Relaxed structures: Ta3Sn

In Ta3Sn, one Ta atom in 24 was replaced by Cr or Y. All runs used one cell of 32 atoms, in which the atoms and the lattice relaxed.

Cr substituting for Ta in Ta3Sn (Pm-3n), 1 in 24, relaxed in r2SCAN:
{"group": "I-4m2", "cell": {"a": 10.563, "c": 10.522}, "sites": [["Cr", "2d", 0, 0.5, 0.75], ["Sn", "8i", 0, 0.2512, 0.3748], ["Sn", "8i", 0, 0.2527, 0.8726], ["Ta", "2a", 0, 0, 0], ["Ta", "2b", 0, 0, 0.5], ["Ta", "2c", 0, 0.5, 0.25], ["Ta", "4e", 0, 0, 0.2497], ["Ta", "4f", 0, 0.5, 0.5091], ["Ta", "16j", 0.1252, 0.2502, 0.1241], ["Ta", "16j", 0.1252, 0.25, 0.6244]]}

Cr substituting for Ta in Ta3Sn (Pm-3n), 1 in 24, relaxed in PBEsol:
{"group": "I-4m2", "cell": {"a": 10.5, "c": 10.45}, "sites": [["Cr", "2d", 0, 0.5, 0.75], ["Sn", "8i", 0, 0.2512, 0.3748], ["Sn", "8i", 0, 0.2529, 0.8724], ["Ta", "2a", 0, 0, 0], ["Ta", "2b", 0, 0, 0.5], ["Ta", "2c", 0, 0.5, 0.25], ["Ta", "4e", 0, 0, 0.2495], ["Ta", "4f", 0, 0.5, 0.5091], ["Ta", "16j", 0.1253, 0.2501, 0.124], ["Ta", "16j", 0.1253, 0.2499, 0.6245]]}

Cr substituting for Ta in Ta3Sn (Pm-3n), 1 in 24, relaxed in HSE06:
{"group": "I-4m2", "cell": {"a": 10.553, "c": 10.531}, "sites": [["Cr", "2d", 0, 0.5, 0.75], ["Sn", "8i", 0, 0.251, 0.3748], ["Sn", "8i", 0, 0.2516, 0.8734], ["Ta", "2a", 0, 0, 0], ["Ta", "2b", 0, 0, 0.5], ["Ta", "2c", 0, 0.5, 0.25], ["Ta", "4e", 0, 0, 0.2498], ["Ta", "4f", 0, 0.5, 0.5103], ["Ta", "16j", 0.1249, 0.2502, 0.6238], ["Ta", "16j", 0.1251, 0.2504, 0.1247]]}

Cr substituting for Ta in Ta3Sn (Pm-3n), 1 in 24, relaxed in HSEsol:
{"group": "I-4m2", "cell": {"a": 10.473, "c": 10.457}, "sites": [["Cr", "2d", 0, 0.5, 0.75], ["Sn", "8i", 0, 0.2511, 0.3749], ["Sn", "8i", 0, 0.2519, 0.8731], ["Ta", "2a", 0, 0, 0], ["Ta", "2b", 0, 0, 0.5], ["Ta", "2c", 0, 0.5, 0.25], ["Ta", "4e", 0, 0, 0.2499], ["Ta", "4f", 0, 0.5, 0.5105], ["Ta", "16j", 0.1249, 0.2503, 0.6242], ["Ta", "16j", 0.125, 0.2504, 0.1245]]}

Y substituting for Ta in Ta3Sn (Pm-3n), 1 in 24, relaxed in r2SCAN:
{"group": "I-4m2", "cell": {"a": 10.649, "c": 10.64}, "sites": [["Sn", "8i", 0, 0.2455, 0.8757], ["Sn", "8i", 0, 0.25, 0.3723], ["Ta", "2a", 0, 0, 0], ["Ta", "2b", 0, 0, 0.5], ["Ta", "2c", 0, 0.5, 0.25], ["Ta", "4e", 0, 0, 0.2501], ["Ta", "4f", 0, 0.5, 0.0078], ["Ta", "16j", 0.1251, 0.2506, 0.1268], ["Ta", "16j", 0.1258, 0.2438, 0.6184], ["Y", "2d", 0, 0.5, 0.75]]}

Y substituting for Ta in Ta3Sn (Pm-3n), 1 in 24, relaxed in PBEsol:
{"group": "I-4m2", "cell": {"a": 10.58, "c": 10.563}, "sites": [["Sn", "8i", 0, 0.2459, 0.8756], ["Sn", "8i", 0, 0.2499, 0.3727], ["Ta", "2a", 0, 0, 0], ["Ta", "2b", 0, 0, 0.5], ["Ta", "2c", 0, 0.5, 0.25], ["Ta", "4e", 0, 0, 0.25], ["Ta", "4f", 0, 0.5, 0.0071], ["Ta", "16j", 0.125, 0.2502, 0.1263], ["Ta", "16j", 0.1258, 0.2444, 0.6195], ["Y", "2d", 0, 0.5, 0.75]]}

Y substituting for Ta in Ta3Sn (Pm-3n), 1 in 24, relaxed in HSE06:
{"group": "I-4m2", "cell": {"a": 10.648, "c": 10.642}, "sites": [["Sn", "8i", 0, 0.2452, 0.8759], ["Sn", "8i", 0, 0.2504, 0.3719], ["Ta", "2a", 0, 0, 0], ["Ta", "2b", 0, 0, 0.5], ["Ta", "2c", 0, 0.5, 0.25], ["Ta", "4e", 0, 0, 0.2499], ["Ta", "4f", 0, 0.5, 0.0074], ["Ta", "16j", 0.1252, 0.2511, 0.1279], ["Ta", "16j", 0.1258, 0.2427, 0.6164], ["Y", "2d", 0, 0.5, 0.75]]}

Y substituting for Ta in Ta3Sn (Pm-3n), 1 in 24, relaxed in HSEsol:
{"group": "I-4m2", "cell": {"a": 10.571, "c": 10.554}, "sites": [["Sn", "8i", 0, 0.2453, 0.8759], ["Sn", "8i", 0, 0.2504, 0.3722], ["Ta", "2a", 0, 0, 0], ["Ta", "2b", 0, 0, 0.5], ["Ta", "2c", 0, 0.5, 0.25], ["Ta", "4e", 0, 0, 0.2499], ["Ta", "4f", 0, 0.5, 0.0069], ["Ta", "16j", 0.1252, 0.251, 0.1277], ["Ta", "16j", 0.126, 0.2431, 0.6172], ["Y", "2d", 0, 0.5, 0.75]]}
